Relaxed structures: NpAl3

One point defect at a time was put into NpAl3: Al vacancy; Np-on-Al antisite; Np vacancy. The perfect cell has 32 atoms. In each cell the atoms and the lattice relaxed.

NpAl3 (Pm-3m), spin-polarized, relaxed in rVV10:
{"group": "Pm-3m", "cell": {"a": 4.258}, "sites": [["Al", "3c", 0, 0.5, 0.5], ["Np", "1a", 0, 0, 0]]}

A neutral Al vacancy in NpAl3 (Pm-3m), 32-atom cell, spin-polarized, relaxed in PBEsol:
{"group": "P4/mmm", "cell": {"a": 8.35, "c": 8.496}, "sites": [["Al", "1b", 0, 0, 0.5], ["Al", "1c", 0.5, 0.5, 0], ["Al", "1d", 0.5, 0.5, 0.5], ["Al", "2e", 0, 0.5, 0.5], ["Al", "2f", 0, 0.5, 0], ["Al", "8s", 0, 0.249, 0.2543], ["Al", "8t", 0.2507, 0.5, 0.2489], ["Np", "4j", 0.2455, 0.2455, 0], ["Np", "4k", 0.2508, 0.2508, 0.5]]}

A neutral Al vacancy in NpAl3 (Pm-3m), 32-atom cell, spin-polarized, relaxed in rVV10:
{"group": "P4/mmm", "cell": {"a": 8.471, "c": 8.594}, "sites": [["Al", "1b", 0, 0, 0.5], ["Al", "1c", 0.5, 0.5, 0], ["Al", "1d", 0.5, 0.5, 0.5], ["Al", "2e", 0, 0.5, 0.5], ["Al", "2f", 0, 0.5, 0], ["Al", "8s", 0, 0.2498, 0.2535], ["Al", "8t", 0.2506, 0.5, 0.2492], ["Np", "4j", 0.2465, 0.2465, 0], ["Np", "4k", 0.2507, 0.2507, 0.5]]}

A neutral Np-on-Al antisite in NpAl3 (Pm-3m), 32-atom cell, spin-polarized, relaxed in PBEsol:
{"group": "Amm2", "cell": {"a": 8.596, "b": 11.633, "c": 11.755}, "sites": [["Al", "2a", 0, 0, 0.2474], ["Al", "2b", 0.5, 0, 0.2499], ["Al", "2b", 0.5, 0, 0.749], ["Al", "4d", 0, 0.2489, 0.5022], ["Al", "4e", 0.5, 0.2493, 0.4986], ["Al", "8f", 0.2421, 0.1262, 0.1248], ["Al", "8f", 0.2449, 0.1264, 0.3717], ["Al", "8f", 0.2576, 0.1236, 0.6218], ["Al", "8f", 0.2647, 0.1258, 0.8778], ["Np", "2a", 0, 0, 0.5044], ["Np", "2a", 0, 0, 0.766], ["Np", "2a", 0, 0, 0.9762], ["Np", "2b", 0.5, 0, 0.0056], ["Np", "2b", 0.5, 0, 0.495], ["Np", "4d", 0, 0.2195, 0.7531], ["Np", "4e", 0.5, 0.2477, 0.2476]]}

A neutral Np vacancy in NpAl3 (Pm-3m), 32-atom cell, spin-polarized, relaxed in PBEsol:
{"group": "Pm-3m", "cell": {"a": 8.369}, "sites": [["Al", "12i", 0, 0.2425, 0.2425], ["Al", "12j", 0.2494, 0.2494, 0.5], ["Np", "1b", 0.5, 0.5, 0.5], ["Np", "3c", 0, 0.5, 0.5], ["Np", "3d", 0, 0, 0.5]]}

A neutral Np vacancy in NpAl3 (Pm-3m), 32-atom cell, spin-polarized, relaxed in rVV10:
{"group": "Pm-3m", "cell": {"a": 8.474}, "sites": [["Al", "12i", 0, 0.2418, 0.2418], ["Al", "12j", 0.2494, 0.2494, 0.5], ["Np", "1b", 0.5, 0.5, 0.5], ["Np", "3c", 0, 0.5, 0.5], ["Np", "3d", 0, 0, 0.5]]}
